Relaxed structures: Ti

The crystal structure of Ti was changed from hcp to fcc or P6/mmm. The composition was held, and the atoms and the lattice relaxed within each structure's symmetry.

Ti (P63/mmc), relaxed in revTPSS (VASP):
{"group": "P6_3/mmc", "cell": {"a": 2.911, "c": 4.616}, "sites": [["Ti", "2c", "1/3", "2/3", 0.25]]}

Ti (P6/mmm), relaxed in revTPSS (VASP):
{"group": "P6/mmm", "cell": {"a": 4.541, "c": 2.805}, "sites": [["Ti", "1a", 0, 0, 0], ["Ti", "2d", "1/3", "2/3", 0.5]]}
